Monoclinic NaAgCoO2 from first principles

The starting structure is that of KLiCoO2 (C2/m), with Li replaced by Ag, and K replaced by Na.

Method
VASP relaxed the atoms and the lattice in PBE+U, with PBE PAW potentials (O, Na_pv, Co, Ag), a 520 eV cutoff, Gaussian smearing of 0.05 eV, U = 3.32 eV on Co d and 4×4×4 k-points along the computed cell's own vectors. r2SCAN was run once at that geometry, with no U, from the same starting spins. The spins are collinear and spin–orbit coupling is left out, so no moment has an orbital part. An atom's moment is the part within a sphere round it, so the atoms' moments needn't add up to the cell's. In a test, such moments on V to Ni lay typically 0.2 to 0.4 μB from measured ordered moments. In a test, a search of spin orders like the one below ended with antiparallel spins for three in four known antiferromagnets, and with parallel ones for seven in eight ferromagnets.

Computing times, on virtual CPUs of a shared server
Method | k-points | Work | Runs | Total CPU time
PBE+U (VASP) | 4×4×4 | 1 cell of 20 atoms, relaxed | 8 | 6.3 h
r2SCAN (VASP) | 4×4×4 | 1 cell of 20 atoms, fixed geometry | 1 | 65 min
A total includes any relaxation, mostly from another method's geometry, and further runs for band edges, spin states, other properties or references, whose cells and meshes can differ.

The atoms moved far, or the cell changed much in shape, as it relaxed. So its bonds may not be those of the starting structure. The PBE+U formation energy is against the pure elements, each relaxed by the same method but with no U on Co. It includes the fitted corrections of Wang et al. (2021) that the Materials Project uses: −0.687 eV for each O and −1.638 eV for each Co. In a test on known compounds, such values lay typically 0.05 eV per atom from measured enthalpies, and over 0.18 in one case of ten. It doesn't show whether the crystal is stable against other compounds.

Structure
The crystal is monoclinic (C2/m). Its 20-atom cell in extended XYZ format, in Å:
20
Lattice="0 6.5478 0 -0.1656 -1.637 6.5509 6.6338 -1.637 -1.2285" pbc="T T T"
O 1.966 3.274 4.798
O 2.049 4.911 1.792
O 4.419 1.637 3.531
O 4.502 3.274 0.525
O 1.966 0 4.798
O 2.049 1.637 1.792
O 4.419 -1.637 3.531
O 4.502 0 0.525
Na 2.077 3.274 0.14
Na 4.391 3.274 5.182
Na 2.077 0 0.14
Na 4.391 0 5.182
Co 2.366 1.637 3.705
Co 4.102 4.911 1.617
Co 2.366 -1.637 3.705
Co 4.102 1.637 1.617
Ag 6.499 1.637 3.46
Ag -0.031 4.911 1.862
Ag 6.499 -1.637 3.46
Ag -0.031 1.637 1.862

Spin moments in μB, in the same order of atoms:
PBE+U: 0.00 −0.04 −0.04 0.00 0.00 0.04 0.04 0.00 0.00 0.00 0.00 0.00 2.60 2.60 −2.60 −2.60 0.00 0.00 0.00 0.00
r2SCAN: 0.01 −0.06 −0.06 0.01 −0.01 0.06 0.06 −0.01 0.00 0.00 0.00 0.00 2.51 2.51 −2.51 −2.51 0.00 0.00 0.00 0.00

Results
Net spin moment of the 20-atom cell: PBE+U gives 0.00 μB, r2SCAN gives 0.00 μB
Formation energy: PBE+U gives −1.122 eV/atom
Volume: PBE+U gives 14.16 Å³ per atom

In PBE+U the state given has antiparallel spins that cancel, and a gap at the computed k-points. Its spins started with sizes of 4 μB on Co. The cell was doubled to hold this order. The crystal was first relaxed from a start with parallel spins, and two other patterns of signs were then tried at that geometry. The lower lay 46 meV per atom of Co below the first state, so it was relaxed in its turn and is the one given. The first had parallel spins, with a net moment of 12.00 μB for this cell. An order that wasn't tried may lie lower. The relaxation kept the symmetry of the atoms and their starting spins. Any distortions of under 0.02 Å were then averaged out.